Orthorhombic Pb2HgSe2Te from first principles

Pb2HgSe2Te was derived from Pb2CdSe2Te (Immm; itself made from PbSe by substitution) by replacing Cd by Hg.

Method
r2SCAN: meta-GGA DFT (our DFT code), gave the structure
PBE: plane-wave DFT (our DFT code), relaxed for itself
PET-OMAD-S: machine-learned potential, relaxed for itself
LDA: all-electron DFT (FLEUR), at the r2SCAN geometry

Computing times, on virtual CPUs of a shared Intel Xeon (Granite Rapids) server
Method | k-points | One run
r2SCAN (our DFT code) | 9×9×9 | 3.3 min on 2 CPUs
r2SCAN (GPAW) | 9×9×9 | not given
PBE (our DFT code) | 9×9×9 | 3.1 min on 1 CPU
r2SCAN+SOC (our DFT code) | 9×9×9 | 6 min on 6 CPUs
HSE06 (our DFT code) | 5×5×5 | 2.2 min on 6 CPUs
PET-OMAD-S | n/a | under 1 s on 1 CPU
One run is the wall time to compute the 6-atom cell from scratch, at fixed geometry with those k-points, plus any analysis of its bands, orbitals and charges, which differs between methods.

A machine-learned potential finds that this structure, once disturbed, distorts and gains at least 43 meV per atom. The density of states is a broadened average over interpolated bands, and can be 20% or more from the value at the Fermi level itself. The orbitals' densities at the program's own Fermi level add up to more than the r2SCAN density of states. Two such values in three are over 10% too low, and some by half.

Structure
Orthorhombic, Immm (No. 71), with a = 4.410 Å, b = 6.084 Å, c = 13.035 Å
Se 4j (1/2, 0, 0.1570)
Hg 2a (0, 0, 0)
Te 2d (0, 1/2, 0)
Pb 4i (0, 0, 0.3203)

Properties
Formation energy (eV/atom): r2SCAN gives −0.408, PBE gives −0.323, PET-OMAD-S gives −0.328
Volume per atom (Å³): r2SCAN gives 29.15, PBE gives 29.83, PET-OMAD-S gives 27.90
Density of states at E_F (states/eV per atom): r2SCAN gives 0.21, PBE gives 0.27, LDA gives 0.28
Highest phonon at Γ (cm⁻¹): PBE gives 110, PET-OMAD-S gives 117

It has no band gap in r2SCAN.

Stability
At 0 K, PBE finds almost no stiffness against one strain.